Crystal record: AuSn3 (P4/mmm)

This crystal was modelled from AuBi3 (Fm-3m) by relaxing it anew from a structure of space group P4/mmm, then replacing Bi by Sn.

How was it computed?
Structure relaxed by PBEsol in the program GPAW. Relaxed separately: the machine-learned potential PET-OMat-S.

Computing times, on virtual CPUs of a shared server
Method | k-points | One run
PBEsol (GPAW) | 11×11×3 | 66 s on 2 CPUs
rSCAN (VASP) | 11×11×3 | not given
PET-OMat-S | n/a | under 1 s on 1 CPU
One run is the wall time to compute the 4-atom cell from scratch, at fixed geometry with those k-points, plus any analysis of its bands, orbitals and charges, which differs between methods.

The density of states is a broadened average over interpolated bands, and can be 20% or more from the value at the Fermi level itself. The Fermi velocity is from interpolated bands, which at times puts it 10 to 20% too low.

What does the calculation predict?
Formation energy (eV/atom): PBEsol gives 0.076, PET-OMat-S gives 0.054
Volume per atom (Å³): PBEsol gives 25.42, PET-OMat-S gives 26.92
Density of states at E_F (states/eV per atom): PBEsol gives 0.57
Highest phonon at Γ (cm⁻¹): PET-OMat-S gives 129
Mean Fermi velocity (10⁵ m/s): PBEsol gives 8.0

It has no band gap in PBEsol. With 15×15×4 k-points in place of 11×11×3, PBEsol gives a density of states at E_F of 0.48 states/eV per atom and a mean Fermi velocity of 10.8 × 10⁵ m/s.

What is known of its stability?
At 0 K, local-orbital PBE in the program SIESTA finds it unstable, with imaginary vibration at the zone centre (down to 30i cm⁻¹). In PBEsol it is unstable against its elements.

Where are the atoms?
The crystal is tetragonal (P4/mmm). Its primitive cell in POSCAR format:
AuSn3
1.0
2.9538 0 0
0 2.9538 0
0 0 11.6541
Au Sn
1 3
Direct
0 0 0
0 0 0.2343
0 0 0.5
0 0 0.7657